Tetragonal LiAuSb from first principles

LiAuSb was built from LiAuSb (F-43m) by rearranging the Li and Au atoms into a pattern of space group P4/nmm.

LDA: plane-wave DFT (VASP), gave the structure
MACE-MPA-0: machine-learned potential, relaxed for itself
r2SCAN+rVV10: meta-GGA DFT (our DFT code), relaxed for itself
PBEsol: plane-wave DFT (our DFT code), relaxed for itself

Computing times, on virtual CPUs of a shared Intel Xeon (Granite Rapids) server
Method | k-points | One run
LDA (VASP) | 9×9×7 | not given
PBEsol (our DFT code) | 9×9×7 | 18 s on 1 CPU
r2SCAN+rVV10 (our DFT code) | 9×9×7 | 36 s on 1 CPU
MACE-MPA-0 | n/a | under 1 s on 1 CPU
One run is the wall time to compute the 6-atom cell from scratch, at fixed geometry with those k-points, plus any analysis of its bands, orbitals and charges, which differs between methods.

A machine-learned potential finds that this structure, once disturbed, distorts and gains at least 19 meV per atom. The density of states is a broadened average over interpolated bands, and can be 20% or more from the value at the Fermi level itself.

Tetragonal, P4/nmm (No. 129, origin choice 1), with a = 4.604 Å, c = 5.982 Å
Li 2a (0, 0, 0)
Au 2b (0, 0, 1/2)
Sb 2c (1/2, 0, 0.253)

At 0 K, MACE-MPA-0 finds it unstable, with imaginary vibration at the zone centre (down to 39i cm⁻¹).

Property | Method and value
Formation energy (eV/atom) | LDA gives −0.202, MACE-MPA-0 gives −0.217, PBEsol gives −0.182
Volume per atom (Å³) | LDA gives 21.13, MACE-MPA-0 gives 23.08, r2SCAN+rVV10 gives 22.01, PBEsol gives 21.84
Density of states at E_F (states/eV per atom) | LDA gives 0.46, r2SCAN+rVV10 gives 0.45, PBEsol gives 0.47

It has no band gap in LDA.